Relaxed structures: La2CdZnAs2O2

In La2CdZnAs2O2, one O atom in 16 (site 1 of 2) was replaced by P or Se. All runs used one cell of 64 atoms, in which the atoms and the lattice relaxed.

La2CdZnAs2O2 (P-4m2), relaxed in r2SCAN (our DFT code):
{"group": "P-4m2", "cell": {"a": 4.164, "c": 9.215}, "sites": [["As", "2g", 0, 0.5, 0.1809], ["Cd", "1a", 0, 0, 0], ["La", "2g", 0, 0.5, 0.6288], ["O", "1c", 0.5, 0.5, 0.5], ["O", "1d", 0, 0, 0.5], ["Zn", "1b", 0.5, 0.5, 0]]}

La2CdZnAs2O2 (P-4m2), relaxed in r2SCAN+D4 (our DFT code):
{"group": "P-4m2", "cell": {"a": 4.151, "c": 9.157}, "sites": [["As", "2g", 0, 0.5, 0.1817], ["Cd", "1a", 0, 0, 0], ["La", "2g", 0, 0.5, 0.6295], ["O", "1c", 0.5, 0.5, 0.5], ["O", "1d", 0, 0, 0.5], ["Zn", "1b", 0.5, 0.5, 0]]}

La2CdZnAs2O2 (P-4m2), relaxed in HSEsol (VASP):
{"group": "P-4m2", "cell": {"a": 4.124, "c": 9.072}, "sites": [["As", "2g", 0, 0.5, 0.1829], ["Cd", "1a", 0, 0, 0], ["La", "2g", 0, 0.5, 0.629], ["O", "1c", 0.5, 0.5, 0.5], ["O", "1d", 0, 0, 0.5], ["Zn", "1b", 0.5, 0.5, 0]]}

P substituting for O (site 1 of 2) in La2CdZnAs2O2 (P-4m2), 1 in 16, relaxed in r2SCAN (our DFT code):
{"group": "I-42m", "cell": {"a": 11.855, "c": 18.583}, "sites": [["As", "8i", 0.1246, 0.1246, 0.3388], ["As", "8i", 0.1261, 0.1261, 0.8406], ["As", "16j", 0.123, 0.3747, 0.661], ["Cd", "16j", 0.0006, 0.2489, 0.2492], ["La", "8i", 0.1238, 0.1238, 0.5634], ["La", "8i", 0.138, 0.138, 0.0699], ["La", "16j", 0.1235, 0.3757, 0.9365], ["O", "2b", 0, 0, 0.5], ["O", "4c", 0, 0.5, 0], ["O", "8f", 0, 0.26, 0], ["O", "8g", 0, 0.2488, 0.5], ["O", "8i", 0.2467, 0.2467, 0.4994], ["P", "2a", 0, 0, 0], ["Zn", "4d", 0, 0.5, 0.25], ["Zn", "4e", 0, 0, 0.2483], ["Zn", "8i", 0.2478, 0.2478, 0.7511]]}

P substituting for O (site 1 of 2) in La2CdZnAs2O2 (P-4m2), 1 in 16, relaxed in PBEsol (our DFT code):
{"group": "I-42m", "cell": {"a": 11.745, "c": 18.12}, "sites": [["As", "8i", 0.1241, 0.1241, 0.8459], ["As", "8i", 0.1244, 0.1244, 0.3406], ["As", "16j", 0.1227, 0.3739, 0.6592], ["Cd", "16j", 0.0003, 0.2479, 0.7521], ["La", "8i", 0.1236, 0.1236, 0.5649], ["La", "8i", 0.1388, 0.1388, 0.071], ["La", "16j", 0.1238, 0.376, 0.9352], ["O", "2b", 0, 0, 0.5], ["O", "4c", 0, 0.5, 0], ["O", "8f", 0, 0.2591, 0], ["O", "8g", 0, 0.2489, 0.5], ["O", "8i", 0.2463, 0.2463, 0.4989], ["P", "2a", 0, 0, 0], ["Zn", "4d", 0, 0.5, 0.25], ["Zn", "4e", 0, 0, 0.247], ["Zn", "8i", 0.2478, 0.2478, 0.7525]]}

P substituting for O (site 1 of 2) in La2CdZnAs2O2 (P-4m2), 1 in 16, relaxed in r2SCAN+D4 (our DFT code):
{"group": "I-42m", "cell": {"a": 11.821, "c": 18.438}, "sites": [["As", "8i", 0.1246, 0.1246, 0.3392], ["As", "8i", 0.1257, 0.1257, 0.8417], ["As", "16j", 0.1229, 0.3745, 0.6607], ["Cd", "16j", 0.0005, 0.2486, 0.2489], ["La", "8i", 0.1238, 0.1238, 0.564], ["La", "8i", 0.1382, 0.1382, 0.0703], ["La", "16j", 0.1236, 0.3758, 0.936], ["O", "2b", 0, 0, 0.5], ["O", "4c", 0, 0.5, 0], ["O", "8f", 0, 0.2597, 0], ["O", "8g", 0, 0.2489, 0.5], ["O", "8i", 0.2466, 0.2466, 0.4993], ["P", "2a", 0, 0, 0], ["Zn", "4d", 0, 0.5, 0.25], ["Zn", "4e", 0, 0, 0.248], ["Zn", "8i", 0.2478, 0.2478, 0.7515]]}

P substituting for O (site 1 of 2) in La2CdZnAs2O2 (P-4m2), 1 in 16, relaxed in HSE06 (VASP):
{"group": "I-42m", "cell": {"a": 11.856, "c": 18.577}, "sites": [["As", "8i", 0.1244, 0.1244, 0.3389], ["As", "8i", 0.1261, 0.1261, 0.8414], ["As", "16j", 0.1231, 0.3747, 0.6606], ["Cd", "16j", 0.0002, 0.2489, 0.249], ["La", "8i", 0.1238, 0.1238, 0.5626], ["La", "8i", 0.1382, 0.1382, 0.069], ["La", "16j", 0.1235, 0.3758, 0.9373], ["O", "2b", 0, 0, 0.5], ["O", "4c", 0, 0.5, 0], ["O", "8f", 0, 0.2606, 0], ["O", "8g", 0, 0.2488, 0.5], ["O", "8i", 0.2466, 0.2466, 0.4993], ["P", "2a", 0, 0, 0], ["Zn", "4d", 0, 0.5, 0.25], ["Zn", "4e", 0, 0, 0.2477], ["Zn", "8i", 0.2481, 0.2481, 0.751]]}

Se substituting for O (site 1 of 2) in La2CdZnAs2O2 (P-4m2), 1 in 16, relaxed in r2SCAN (our DFT code):
{"group": "I-42m", "cell": {"a": 11.875, "c": 18.529}, "sites": [["As", "8i", 0.1247, 0.1247, 0.34], ["As", "8i", 0.1258, 0.1258, 0.8399], ["As", "16j", 0.1228, 0.3754, 0.6611], ["Cd", "16j", 0.0009, 0.2486, 0.2499], ["La", "8i", 0.1228, 0.1228, 0.564], ["La", "8i", 0.1427, 0.1427, 0.0729], ["La", "16j", 0.1233, 0.3757, 0.9364], ["O", "2b", 0, 0, 0.5], ["O", "4c", 0, 0.5, 0], ["O", "8f", 0, 0.2594, 0], ["O", "8g", 0, 0.2488, 0.5], ["O", "8i", 0.247, 0.247, 0.5008], ["Se", "2a", 0, 0, 0], ["Zn", "4d", 0, 0.5, 0.25], ["Zn", "4e", 0, 0, 0.2495], ["Zn", "8i", 0.2478, 0.2478, 0.7532]]}

Se substituting for O (site 1 of 2) in La2CdZnAs2O2 (P-4m2), 1 in 16, relaxed in PBEsol (our DFT code):
{"group": "I-42m", "cell": {"a": 11.758, "c": 18.135}, "sites": [["As", "8i", 0.1248, 0.1248, 0.3418], ["As", "8i", 0.1249, 0.1249, 0.8433], ["As", "16j", 0.122, 0.3749, 0.6591], ["Cd", "16j", 0.0009, 0.2484, 0.2491], ["La", "8i", 0.1228, 0.1228, 0.5652], ["La", "8i", 0.1426, 0.1426, 0.074], ["La", "16j", 0.1235, 0.3756, 0.9354], ["O", "2b", 0, 0, 0.5], ["O", "4c", 0, 0.5, 0], ["O", "8f", 0, 0.2584, 0], ["O", "8g", 0, 0.2488, 0.5], ["O", "8i", 0.2467, 0.2467, 0.5005], ["Se", "2a", 0, 0, 0], ["Zn", "4d", 0, 0.5, 0.25], ["Zn", "4e", 0, 0, 0.249], ["Zn", "8i", 0.2475, 0.2475, 0.7532]]}

Se substituting for O (site 1 of 2) in La2CdZnAs2O2 (P-4m2), 1 in 16, relaxed in r2SCAN+D4 (our DFT code):
{"group": "I-42m", "cell": {"a": 11.839, "c": 18.405}, "sites": [["As", "8i", 0.1248, 0.1248, 0.3404], ["As", "8i", 0.1256, 0.1256, 0.8406], ["As", "16j", 0.1226, 0.3752, 0.6607], ["Cd", "16j", 0.001, 0.2486, 0.2497], ["La", "8i", 0.1228, 0.1228, 0.5645], ["La", "8i", 0.1426, 0.1426, 0.0732], ["La", "16j", 0.1233, 0.3757, 0.936], ["O", "2b", 0, 0, 0.5], ["O", "4c", 0, 0.5, 0], ["O", "8f", 0, 0.2591, 0], ["O", "8g", 0, 0.2488, 0.5], ["O", "8i", 0.2469, 0.2469, 0.5007], ["Se", "2a", 0, 0, 0], ["Zn", "4d", 0, 0.5, 0.25], ["Zn", "4e", 0, 0, 0.2494], ["Zn", "8i", 0.2477, 0.2477, 0.7532]]}

Se substituting for O (site 1 of 2) in La2CdZnAs2O2 (P-4m2), 1 in 16, relaxed in HSEsol (VASP):
{"group": "I-42m", "cell": {"a": 11.759, "c": 18.239}, "sites": [["As", "8i", 0.1246, 0.1246, 0.3406], ["As", "8i", 0.1255, 0.1255, 0.8417], ["As", "16j", 0.1226, 0.3751, 0.6601], ["Cd", "16j", 0.0006, 0.2486, 0.2495], ["La", "8i", 0.1228, 0.1228, 0.5642], ["La", "8i", 0.1427, 0.1427, 0.0729], ["La", "16j", 0.1235, 0.3757, 0.9362], ["O", "2b", 0, 0, 0.5], ["O", "4c", 0, 0.5, 0], ["O", "8f", 0, 0.2589, 0], ["O", "8g", 0, 0.2488, 0.5], ["O", "8i", 0.2467, 0.2467, 0.5005], ["Se", "2a", 0, 0, 0], ["Zn", "4d", 0, 0.5, 0.25], ["Zn", "4e", 0, 0, 0.2487], ["Zn", "8i", 0.2479, 0.2479, 0.7531]]}

Se substituting for O (site 1 of 2) in La2CdZnAs2O2 (P-4m2), 1 in 16, relaxed in HSE06 (VASP):
{"group": "I-42m", "cell": {"a": 11.873, "c": 18.516}, "sites": [["As", "8i", 0.1245, 0.1245, 0.3402], ["As", "8i", 0.1257, 0.1257, 0.8407], ["As", "16j", 0.123, 0.3754, 0.6606], ["Cd", "16j", 0.0005, 0.2486, 0.2498], ["La", "8i", 0.1228, 0.1228, 0.5632], ["La", "8i", 0.1429, 0.1429, 0.0722], ["La", "16j", 0.1232, 0.3758, 0.9372], ["O", "2b", 0, 0, 0.5], ["O", "4c", 0, 0.5, 0], ["O", "8f", 0, 0.2597, 0], ["O", "8g", 0, 0.2488, 0.5], ["O", "8i", 0.2469, 0.2469, 0.5008], ["Se", "2a", 0, 0, 0], ["Zn", "4d", 0, 0.5, 0.25], ["Zn", "4e", 0, 0, 0.2491], ["Zn", "8i", 0.248, 0.248, 0.7532]]}
